Relaxed structures: MgZnO2

In strained MgZnO2, one Zn atom in 7 was replaced by Al, Fe or Ga. All runs used one cell of 28 atoms, in which the atoms and the lattice normal to the strained plane relaxed.

MgZnO2 (R3m), under +3% of biaxial strain in the (0001) plane ({111} on the underlying cubic axes), relaxed in PBE (VASP):
{"group": "R3m", "cell": {"a": 3.369, "c": 15.59}, "sites": [["Mg", "3a", 0, 0, 0.9972], ["O", "3a", 0, 0, 0.1256], ["O", "3a", 0, 0, 0.628], ["Zn", "3a", 0, 0, 0.4992]]}

Al substituting for Zn in MgZnO2 (R3m), under +3% of biaxial strain in the (0001) plane ({111} on the underlying cubic axes), 1 in 7, relaxed in PBE (VASP):
{"group": "R3", "cell": {"a": 8.912, "c": 15.582}, "sites": [["Al", "3a", 0, 0, 0.2147], ["Mg", "3a", 0, 0, 0.7167], ["Mg", "9b", 0.0477, 0.8117, 0.3831], ["Mg", "9b", 0.1424, 0.4268, 0.7176], ["O", "3a", 0, 0, 0.0982], ["O", "3a", 0, 0, 0.5884], ["O", "9b", 0.0426, 0.8305, 0.2525], ["O", "9b", 0.0455, 0.8067, 0.7519], ["O", "9b", 0.1425, 0.4272, 0.0863], ["O", "9b", 0.1468, 0.4298, 0.5899], ["Zn", "9b", 0.0504, 0.8119, 0.881], ["Zn", "9b", 0.1403, 0.4291, 0.215]]}

Fe substituting for Zn in MgZnO2 (R3m), under +3% of biaxial strain in the (0001) plane ({111} on the underlying cubic axes), 1 in 7, spin-polarized, relaxed in PBE (VASP):
{"group": "R3", "cell": {"a": 8.912, "c": 15.608}, "sites": [["Fe", "3a", 0, 0, 0.2159], ["Mg", "3a", 0, 0, 0.717], ["Mg", "9b", 0.0476, 0.8096, 0.3838], ["Mg", "9b", 0.1424, 0.4278, 0.717], ["O", "3a", 0, 0, 0.0879], ["O", "3a", 0, 0, 0.5887], ["O", "9b", 0.0473, 0.8117, 0.2549], ["O", "9b", 0.0474, 0.8092, 0.7528], ["O", "9b", 0.1429, 0.4285, 0.0862], ["O", "9b", 0.1431, 0.4287, 0.5889], ["Zn", "9b", 0.0475, 0.8101, 0.8816], ["Zn", "9b", 0.1426, 0.4293, 0.2149]]}

Ga substituting for Zn in MgZnO2 (R3m), under +3% of biaxial strain in the (0001) plane ({111} on the underlying cubic axes), 1 in 7, relaxed in PBE (VASP):
{"group": "R3", "cell": {"a": 8.912, "c": 15.664}, "sites": [["Ga", "3a", 0, 0, 0.2155], ["Mg", "3a", 0, 0, 0.7164], ["Mg", "9b", 0.0474, 0.8101, 0.3841], ["Mg", "9b", 0.141, 0.4257, 0.7168], ["O", "3a", 0, 0, 0.093], ["O", "3a", 0, 0, 0.5887], ["O", "9b", 0.0452, 0.8204, 0.254], ["O", "9b", 0.0466, 0.8083, 0.7524], ["O", "9b", 0.1427, 0.4281, 0.0863], ["O", "9b", 0.1454, 0.4294, 0.5896], ["Zn", "9b", 0.0489, 0.8126, 0.8809], ["Zn", "9b", 0.141, 0.4307, 0.2146]]}
